Computed properties of Ba2SrCa (R3m)

The starting structure is a calculated one from the Alexandria database (agm005126372).

Structure relaxed by r2SCAN in our DFT code. Also run on that structure: the hybrid HSE06 (our DFT code). Relaxed separately: PBEsol (our DFT code) and the machine-learned potential SevenNet-l3i5.

Computing times, on virtual CPUs of a shared AMD EPYC server
Method | k-points | One run
r2SCAN (our DFT code) | 10×10×10 | 1.8 min on 1 CPU
r2SCAN (VASP) | 10×10×10 | not given
PBEsol (our DFT code) | 10×10×10 | 70 s on 1 CPU
TASK (VASP) | 10×10×10 | not given
r2SCAN+SOC (our DFT code) | 10×10×10 | 2.4 min on 2 CPUs
HSE06 (our DFT code) | 10×10×10 | 49 s on 16 CPUs
SevenNet-l3i5 | n/a | under 1 s on 1 CPU
One run is the wall time to compute the 4-atom cell from scratch, at fixed geometry with those k-points, plus any analysis of its bands, orbitals and charges, which differs between methods.

The Fermi velocity is from interpolated bands, which at times puts it 10 to 20% too low. HSE06 tends to make a metal's bands too wide and its moments too large, so a GGA is often nearer to measurement. The density of states is a broadened average over interpolated bands, and can be 20% or more from the value at the Fermi level itself.

Formation energy (eV/atom): r2SCAN gives 0.048, PBEsol gives 0.029, SevenNet-l3i5 gives 0.008
Volume per atom (Å³): r2SCAN gives 57.04, PBEsol gives 51.63, SevenNet-l3i5 gives 56.29
Bulk modulus (GPa): SevenNet-l3i5 gives 9
Density of states at E_F (states/eV per atom): r2SCAN gives 1.32, HSE06 gives 1.08, PBEsol gives 1.36
Highest phonon at Γ (cm⁻¹): PBEsol gives 116, SevenNet-l3i5 gives 101
Mean Fermi velocity (10⁵ m/s): r2SCAN gives 2.4, HSE06 gives 2.9, PBEsol gives 2.3

It has no band gap in r2SCAN. It has none in HSE06 either.

At 0 K, PBEsol finds no imaginary vibration at the zone centre. In r2SCAN it is unstable against its elements.

data_Ba2SrCa
_symmetry_space_group_name_H-M 'R3m'
_symmetry_Int_Tables_number 160
_cell_length_a 4.294
_cell_length_b 4.294
_cell_length_c 42.864
_cell_angle_alpha 90
_cell_angle_beta 90
_cell_angle_gamma 120
loop_
_atom_site_label
_atom_site_fract_x
_atom_site_fract_y
_atom_site_fract_z
Ca1 0 0 0.414
Sr1 0 0 0.5803
Ba1 0 0 0.0001
Ba2 0 0 0.8276